Relaxed structures: In5GaN6

One point defect at a time was put into In5GaN6: N vacancy (site 6 of 6); Ga interstitial. The perfect cell has 36 atoms. Its lattice was held, and the atoms relaxed.

A neutral N vacancy (site 6 of 6) in In5GaN6 (P3m1), 36-atom cell, relaxed in PBEsol (VASP):
{"group": "P31m", "cell": {"a": 6.026, "c": 16.961}, "sites": [["Ga", "1a", 0, 0, 0.6602], ["Ga", "2b", "1/3", "2/3", 0.6709], ["In", "1a", 0, 0, 0.3372], ["In", "1a", 0, 0, 0.9988], ["In", "2b", "1/3", "2/3", 0.3379], ["In", "2b", "1/3", "2/3", 0.9948], ["In", "3c", 0, 0.3126, 0.825], ["In", "3c", 0, 0.3336, 0.5082], ["In", "3c", 0, 0.3349, 0.167], ["N", "1a", 0, 0, 0.125], ["N", "1a", 0, 0, 0.4657], ["N", "2b", "1/3", "2/3", 0.122], ["N", "2b", "1/3", "2/3", 0.4662], ["N", "2b", "1/3", "2/3", 0.7845], ["N", "3c", 0, 0.3303, 0.6395], ["N", "3c", 0, 0.3308, 0.9517], ["N", "3c", 0, 0.334, 0.2945]]}

A neutral Ga interstitial in In5GaN6 (P3m1), 36-atom cell, relaxed in PBEsol (VASP):
37
Lattice="5.2185 3.0129 0 5.2185 -3.0129 0 0 0 -16.9609" pbc="T T T"
In 5.214 -1.011 -16.949
N 5.2 -1.003 -14.819
N 8.615 -1.005 -14.845
N 1.691 -0.946 -14.845
In 5.169 1.031 -14.197
In 8.642 1.02 -14.197
In 6.912 -1.991 -14.039
N 5.17 1.032 -12.065
N 8.641 1.019 -12.065
N 6.905 -1.987 -11.868
In 8.706 -0.952 -11.312
In 5.102 -0.946 -11.329
In 6.909 1.962 -11.312
N 8.727 -0.958 -9.16
N 5.075 -0.931 -9.184
N 6.925 1.947 -9.16
In 6.909 -1.989 -8.854
In 5.186 1.03 -8.331
In 8.651 1.006 -8.331
Ga 6.526 -1.768 -6.339
N 8.601 0.772 -6.155
N 5.364 1.191 -6.155
N 2.829 0.366 -5.815
Ga 4.541 -0.622 -5.503
Ga 7.051 1.656 -5.412
Ga 3.823 2.091 -5.412
N 5.107 -0.949 -3.665
N 8.731 -0.945 -3.52
N 6.916 1.936 -3.52
In 6.92 -1.996 -3.037
In 3.468 -1.987 -2.747
In 5.187 0.99 -2.747
N 6.897 -1.982 -0.868
N 5.17 1.016 -0.637
N 8.656 1.027 -0.637
In 8.603 -1.012 -0.021
In 1.691 -0.932 -0.021
